Relaxed structures: AuZn

Hydrostatic pressure was applied to AuZn. The atoms and the lattice relaxed at each pressure.

AuZn (Pm-3m), relaxed in PBEsol (Quantum ESPRESSO):
{"group": "Pm-3m", "cell": {"a": 3.124}, "sites": [["Au", "1a", 0, 0, 0], ["Zn", "1b", 0.5, 0.5, 0.5]]}

AuZn (Pm-3m), at 5 GPa, relaxed in PBEsol (Quantum ESPRESSO):
{"group": "Pm-3m", "cell": {"a": 3.092}, "sites": [["Au", "1a", 0, 0, 0], ["Zn", "1b", 0.5, 0.5, 0.5]]}

AuZn (Pm-3m), at 10 GPa, relaxed in PBEsol (Quantum ESPRESSO):
{"group": "Pm-3m", "cell": {"a": 3.064}, "sites": [["Au", "1a", 0, 0, 0], ["Zn", "1b", 0.5, 0.5, 0.5]]}

AuZn (Pm-3m), at 15 GPa, relaxed in PBEsol (Quantum ESPRESSO):
{"group": "Pm-3m", "cell": {"a": 3.039}, "sites": [["Au", "1a", 0, 0, 0], ["Zn", "1b", 0.5, 0.5, 0.5]]}

AuZn (Pm-3m), at 15 GPa, relaxed in PBE (VASP):
{"group": "Pm-3m", "cell": {"a": 3.085}, "sites": [["Au", "1a", 0, 0, 0], ["Zn", "1b", 0.5, 0.5, 0.5]]}
